Monoclinic FeCo3Cu2 from first principles

This crystal was built from FeCo3Ni2 (P2/m; itself made from Co by substitution) by replacing Ni by Cu.

Our DFT code relaxed the cell in PBEsol, with our DFT code's soft PAW datasets, plane waves to 420 eV, Gaussian smearing of 0.1 eV. A copy was also relaxed with the hybrid HISS (our DFT code) and the machine-learned potential PET-OMat-S.

Computing times, on virtual CPUs of a shared AMD EPYC server
Method | k-points | One run
PBEsol (our DFT code) | 9×15×6 | 2.4 min on 1 CPU
r2SCAN (our DFT code) | 9×15×6 | 53 s on 2 CPUs
mTASK (VASP) | 9×15×6 | not given
HISS (our DFT code) | 7×12×5 | 1.7 min on 8 CPUs
PET-OMat-S | n/a | under 1 s on 1 CPU
PBEsol+DMFT (w2dynamics) | 14×8×6 | not given
One run is the wall time to compute the 6-atom cell from scratch, at fixed geometry with those k-points, plus any analysis of its bands, orbitals and charges, which differs between methods. DMFT's k-points and times are for primitive cells, which can have fewer atoms, and one run covers its bands and all the iterations of its loop.

HISS tends to make a metal's bands too wide and its moments too large, so a GGA is often nearer to measurement. HISS is a doubly range-separated hybrid on PBE, with exact exchange only at middle range. Bulk FeCo3Cu2 was computed with parallel spins. At its relaxed geometry under PBEsol, the lower of two antiparallel starts ends about 35 meV per magnetic atom higher, and no other order was tried.

The crystal is monoclinic (P2/m). Its primitive cell in JSON:
{"lattice_angstrom": [[4.3572, 0.0, -0.0517], [0.0, 2.4546, 0.0], [-0.0731, 0.0, 6.0863]], "species": ["Fe", "Co", "Co", "Co", "Cu", "Cu"], "fractional": [[0.0, 0.0, 0.0], [0.1633, 0.5, 0.6723], [0.5, 0.5, 0.0], [0.8367, 0.5, 0.3277], [0.3352, 0.0, 0.3346], [0.6648, 0.0, 0.6654]]}

At 0 K, PBEsol finds no imaginary vibration at the zone centre, though r2SCAN in our DFT code finds it unstable, with imaginary vibration at the zone centre (down to 47i cm⁻¹). In PBEsol it is unstable against its elements.

Property | PBEsol | HISS | PET-OMat-S
Formation energy (eV/atom) | 0.136 | n/a | 0.129
Spin moment per atom (μB) | 1.22 | 1.50 | n/a
Volume per atom (Å³) | 10.85 | 12.50 | 11.34
Bulk modulus (GPa) | 202 | n/a | 162

It has no band gap in PBEsol, and the states at the Fermi level are mainly Co d. It has none in HISS either. The hybrid HSE06 in our DFT code has no result, as it relaxes the parent to another structure. Dynamical mean-field theory (PBEsol+DMFT in w2dynamics; U = 7.3 eV and J = 0.88 eV on Co d; U = 6.6 eV and J = 0.82 eV on Fe d) describes the paramagnet at 600 K. Such results depend on U and J. The paramagnet is a bad metal, in which d electrons of Fe scatter too strongly to form quasiparticles, so it has no mass enhancement. It has unscreened d moments of up to 1.8 μB.